Relaxed structures: Ba

A uniaxial stress strained pure Ba along [111]. Positive strain is tensile. The atoms and the rest of the lattice relaxed, so that the only stress is the imposed one.

Ba (Im-3m), -2.4% uniaxial strain along [111], relaxed in PBEsol (our DFT code):
{"group": "R-3m", "cell": {"a": 6.912, "c": 4.126}, "sites": [["Ba", "3a", 0, 0, 0]]}

Ba (Im-3m), -2.4% uniaxial strain along [111], relaxed in optB86b-vdW (VASP):
{"group": "R-3m", "cell": {"a": 6.924, "c": 4.132}, "sites": [["Ba", "3a", 0, 0, 0]]}

Ba (Im-3m), -2.4% uniaxial strain along [111], relaxed in r2SCAN (our DFT code):
{"group": "R-3m", "cell": {"a": 7.189, "c": 4.289}, "sites": [["Ba", "3a", 0, 0, 0]]}

Ba (Im-3m), -2.4% uniaxial strain along [111], relaxed in LDA (SIESTA):
{"group": "R-3m", "cell": {"a": 6.559, "c": 3.916}, "sites": [["Ba", "3a", 0, 0, 0]]}

Ba (Im-3m), -1.2% uniaxial strain along [111], relaxed in PBEsol (our DFT code):
{"group": "R-3m", "cell": {"a": 6.908, "c": 4.177}, "sites": [["Ba", "3a", 0, 0, 0]]}

Ba (Im-3m), -1.2% uniaxial strain along [111], relaxed in optB86b-vdW (VASP):
{"group": "R-3m", "cell": {"a": 6.919, "c": 4.183}, "sites": [["Ba", "3a", 0, 0, 0]]}

Ba (Im-3m), -1.2% uniaxial strain along [111], relaxed in r2SCAN (our DFT code):
{"group": "R-3m", "cell": {"a": 7.182, "c": 4.341}, "sites": [["Ba", "3a", 0, 0, 0]]}

Ba (Im-3m), -1.2% uniaxial strain along [111], relaxed in LDA (SIESTA):
{"group": "R-3m", "cell": {"a": 6.557, "c": 3.965}, "sites": [["Ba", "3a", 0, 0, 0]]}

Ba (Im-3m), +1.2% uniaxial strain along [111], relaxed in PBEsol (our DFT code):
{"group": "R-3m", "cell": {"a": 6.899, "c": 4.279}, "sites": [["Ba", "3a", 0, 0, 0]]}

Ba (Im-3m), +1.2% uniaxial strain along [111], relaxed in optB86b-vdW (VASP):
{"group": "R-3m", "cell": {"a": 6.907, "c": 4.284}, "sites": [["Ba", "3a", 0, 0, 0]]}

Ba (Im-3m), +1.2% uniaxial strain along [111], relaxed in r2SCAN (our DFT code):
{"group": "R-3m", "cell": {"a": 7.167, "c": 4.447}, "sites": [["Ba", "3a", 0, 0, 0]]}

Ba (Im-3m), +1.2% uniaxial strain along [111], relaxed in LDA (SIESTA):
{"group": "R-3m", "cell": {"a": 6.546, "c": 4.061}, "sites": [["Ba", "3a", 0, 0, 0]]}

Ba (Im-3m), +2.4% uniaxial strain along [111], relaxed in PBEsol (our DFT code):
{"group": "R-3m", "cell": {"a": 6.893, "c": 4.329}, "sites": [["Ba", "3a", 0, 0, 0]]}

Ba (Im-3m), +2.4% uniaxial strain along [111], relaxed in optB86b-vdW (VASP):
{"group": "R-3m", "cell": {"a": 6.899, "c": 4.335}, "sites": [["Ba", "3a", 0, 0, 0]]}

Ba (Im-3m), +2.4% uniaxial strain along [111], relaxed in r2SCAN (our DFT code):
{"group": "R-3m", "cell": {"a": 7.157, "c": 4.499}, "sites": [["Ba", "3a", 0, 0, 0]]}

Ba (Im-3m), +2.4% uniaxial strain along [111], relaxed in LDA (SIESTA):
{"group": "R-3m", "cell": {"a": 6.539, "c": 4.109}, "sites": [["Ba", "3a", 0, 0, 0]]}

Ba (Im-3m), +2.4% uniaxial strain along [111], other dimensions held, relaxed in PBEsol (our DFT code):
{"group": "R-3m", "cell": {"a": 6.904, "c": 4.329}, "sites": [["Ba", "3a", 0, 0, 0]]}

Ba (Im-3m), +2.4% uniaxial strain along [111], other dimensions held, relaxed in optB86b-vdW (VASP):
{"group": "R-3m", "cell": {"a": 6.913, "c": 4.335}, "sites": [["Ba", "3a", 0, 0, 0]]}

Ba (Im-3m), +2.4% uniaxial strain along [111], other dimensions held, relaxed in r2SCAN (our DFT code):
{"group": "R-3m", "cell": {"a": 7.175, "c": 4.499}, "sites": [["Ba", "3a", 0, 0, 0]]}

Ba (Im-3m), +2.4% uniaxial strain along [111], other dimensions held, relaxed in LDA (SIESTA):
{"group": "R-3m", "cell": {"a": 6.553, "c": 4.109}, "sites": [["Ba", "3a", 0, 0, 0]]}
